Relaxed structures: Mg2SSe

In Mg2SSe, one Se atom in 8 was replaced by P, As or I. All runs used one cell of 32 atoms, in which the atoms and the lattice relaxed.

P substituting for Se in Mg2SSe (P-4m2), 1 in 8, spin-polarized, relaxed in r2SCAN (VASP):
{"group": "I-42m", "cell": {"a": 11.508, "c": 11.731}, "sites": [["Mg", "8i", 0.1205, 0.1205, 0.8643], ["Mg", "8i", 0.1269, 0.1269, 0.3708], ["Mg", "16j", 0.1236, 0.3736, 0.1309], ["P", "2a", 0, 0, 0], ["S", "16j", 0.0003, 0.2507, 0.2531], ["Se", "2b", 0, 0, 0.5], ["Se", "4c", 0, 0.5, 0], ["Se", "8i", 0.2457, 0.2457, 0.9993]]}

P substituting for Se in Mg2SSe (P-4m2), 1 in 8, spin-polarized, relaxed in PBEsol (VASP):
{"group": "I-42m", "cell": {"a": 11.482, "c": 11.761}, "sites": [["Mg", "8i", 0.1198, 0.1198, 0.864], ["Mg", "8i", 0.1272, 0.1272, 0.3708], ["Mg", "16j", 0.1234, 0.3734, 0.1311], ["P", "2a", 0, 0, 0], ["S", "16j", 0.0002, 0.2507, 0.2534], ["Se", "2b", 0, 0, 0.5], ["Se", "4c", 0, 0.5, 0], ["Se", "8i", 0.2452, 0.2452, 0.9993]]}

As substituting for Se in Mg2SSe (P-4m2), 1 in 8, spin-polarized, relaxed in r2SCAN (VASP):
{"group": "I-42m", "cell": {"a": 11.535, "c": 11.745}, "sites": [["As", "2a", 0, 0, 0], ["Mg", "8i", 0.1234, 0.1234, 0.8611], ["Mg", "8i", 0.1265, 0.1265, 0.3709], ["Mg", "16j", 0.123, 0.3734, 0.1304], ["S", "16j", 0.0004, 0.2517, 0.2541], ["Se", "2b", 0, 0, 0.5], ["Se", "4c", 0, 0.5, 0], ["Se", "8i", 0.2464, 0.2464, 0.9993]]}

I substituting for Se in Mg2SSe (P-4m2), 1 in 8, relaxed in r2SCAN (VASP):
{"group": "I-42m", "cell": {"a": 11.672, "c": 11.678}, "sites": [["I", "2a", 0, 0, 0], ["Mg", "8i", 0.1258, 0.1258, 0.3693], ["Mg", "8i", 0.1432, 0.1432, 0.8485], ["Mg", "16j", 0.1246, 0.375, 0.1317], ["S", "16j", 0.0021, 0.2521, 0.2526], ["Se", "2b", 0, 0, 0.5], ["Se", "4c", 0, 0.5, 0], ["Se", "8i", 0.2492, 0.2492, 0.5023]]}

I substituting for Se in Mg2SSe (P-4m2), 1 in 8, relaxed in PBEsol (VASP):
{"group": "I-42m", "cell": {"a": 11.667, "c": 11.674}, "sites": [["I", "2a", 0, 0, 0], ["Mg", "8i", 0.1259, 0.1259, 0.3694], ["Mg", "8i", 0.1428, 0.1428, 0.8484], ["Mg", "16j", 0.1246, 0.3753, 0.1319], ["S", "16j", 0.0025, 0.2521, 0.2527], ["Se", "2b", 0, 0, 0.5], ["Se", "4c", 0, 0.5, 0], ["Se", "8i", 0.2494, 0.2494, 0.5026]]}
